Computed properties of Al5InGa2Sb4As4 (P1)

Al5InGa2Sb4As4 was modelled from Ga2PAs (P21/m; itself made from GaP by substitution) by replacing 62.5% of the Ga by Al in an ordered pattern, then replacing P by Sb, then replacing 33.3% of the Ga by In in an ordered pattern.

How was it computed?
Structure relaxed by HSE06 in our DFT code. Relaxed separately: r2SCAN (our DFT code).

Computing times, on virtual CPUs of a shared AMD EPYC server
Method | k-points | One run
HSE06 (our DFT code) | 4×4×4 | 5.3 min on 6 CPUs
HSE06 (VASP) | 2×2×2 | not given
r2SCAN (our DFT code) | 4×4×4 | 2.2 min on 2 CPUs
MGGAC (VASP) | 4×4×4 | not given
SCAN (VASP) | 4×4×4 | not given
HISS+SOC (our DFT code) | 2×2×2 | 2.8 min on 8 CPUs
One run is the wall time to compute the 16-atom cell from scratch, at fixed geometry with those k-points, plus any analysis of its bands, orbitals and charges, which differs between methods. Semilocal runs correct the energies, forces and stresses of HSE06 (VASP) and HISS+SOC (our DFT code) for a coarse k-mesh, and a single run's time leaves them out.

Spin-orbit coupling is left out of the properties listed below, though the crystal holds Sb.

Where are the atoms?
Triclinic, P1 (No. 1), with a = 8.470 Å, b = 8.470 Å, c = 8.555 Å, α = 60.3°, β = 60.3°, γ = 60.2°
Sb (0.565, 0.312, 0.820), (0.060, 0.812, 0.816), (0.938, 0.189, 0.186), (0.440, 0.689, 0.185)
Al (0.558, 0.308, 0.296), (0.054, 0.803, 0.313), (0.068, 0.320, 0.316), (0.947, 0.198, 0.688), (0.445, 0.694, 0.693)
In (0.435, 0.187, 0.671)
Ga (0.935, 0.684, 0.677), (0.565, 0.812, 0.329)
As (0.933, 0.684, 0.193), (0.433, 0.180, 0.194), (0.572, 0.805, 0.811), (0.054, 0.322, 0.812)

What does the calculation predict?
Method | Band gap (eV) | Formation energy (eV/atom) | Volume per atom (Å³) | Harmonic-mean electron mass (m_e)
HSE06 | 0.63 | −0.196 | 27.30 | n/a
r2SCAN | 0.32 | −0.188 | 27.29 | 0.217

In HSE06 the gap is indirect. The machine-learned potential SevenNet-l3i5+D3(BJ) disagrees on the formation energy, giving −0.044 eV/atom. PBEsol in our DFT code disagrees on the formation energy, giving −0.054 eV/atom.

What is known of its stability?
At 0 K, the machine-learned potential SevenNet-l3i5+D3(BJ) finds no imaginary vibration at the zone centre. Its HSE06 energy of mixing from Al5Ga3Sb4As4 and Al5In3Sb4As4 in the Cm structure is +5 meV/atom.